Crystal record: HfZrGe2As2 (P4mm)

The starting structure is a calculated one from the Open Quantum Materials Database.

The geometry is from PBEsol (our DFT code, 420 eV cutoff) under symmetry constraints. Values from the hybrid HSE06 (our DFT code), the machine-learned potential MACE-MPA-0 and r2SCAN (our DFT code) follow a separate relaxation.

Computing times, on virtual CPUs of a shared AMD EPYC server
Method | k-points | One run
PBEsol (our DFT code) | 10×10×4 | 46 s on 1 CPU
r2SCAN (our DFT code) | 10×10×4 | 39 s on 1 CPU
OFR2 (VASP) | 10×10×4 | not given
HSE06 (our DFT code) | 8×8×3 | 94 s on 2 CPUs
RPA@r2SCAN (VASP) | n/a | not given
MACE-MPA-0 | n/a | under 1 s on 1 CPU
One run is the wall time to compute the 6-atom cell from scratch, at fixed geometry with those k-points, plus any analysis of its bands, orbitals and charges, which differs between methods. The RPA's time for a cell covers about twenty starts of its program, on the primitive cell and several k-meshes, which count as one run.

HSE06 tends to make a metal's bands too wide and its moments too large, so a GGA is often nearer to measurement. The density of states is a broadened average over interpolated bands, and can be 20% or more from the value at the Fermi level itself.

data_HfZrGe2As2
_symmetry_space_group_name_H-M 'P4mm'
_symmetry_Int_Tables_number 99
_cell_length_a 3.644
_cell_length_b 3.644
_cell_length_c 8.227
_cell_angle_alpha 90
_cell_angle_beta 90
_cell_angle_gamma 90
loop_
_atom_site_label
_atom_site_fract_x
_atom_site_fract_y
_atom_site_fract_z
Ge1 0 0.5 0.7314
As1 0 0 0.3456
As2 0.5 0.5 0.112
Zr1 0.5 0.5 0.4611
Hf1 0 0 0.0004

Property | PBEsol | HSE06 | MACE-MPA-0 | r2SCAN
Formation energy (eV/atom) | −0.773 | −0.791 | −0.726 | −0.772
Volume per atom (Å³) | 18.20 | 18.51 | 18.52 | 18.69
Bulk modulus (GPa) | 123 | 121 | 113 | 119
Density of states at E_F (states/eV per atom) | 0.34 | 0.27 | n/a | 0.32
Shear modulus (GPa) | 78 | 74 | 58 | 73
Debye temperature from elasticity (K) | 378 | 369 | 328 | 368
Highest phonon at Γ (cm⁻¹) | 237 | 235 | 212 | 230

It has no band gap in PBEsol, and the states at the Fermi level are mainly As p, Zr d and Hf d. It has none in HSE06 either.

At 0 K, PBEsol finds no imaginary vibration at the zone centre. The RPA's numerical error is about 5 meV per atom in a crystal with a clear gap and 15 in one without, or at times three times that, so it doesn't resolve smaller differences. In RPA@r2SCAN (VASP), at the PBEsol geometry and so with some strain energy, this crystal's formation energy from the elements is −0.727 eV/atom.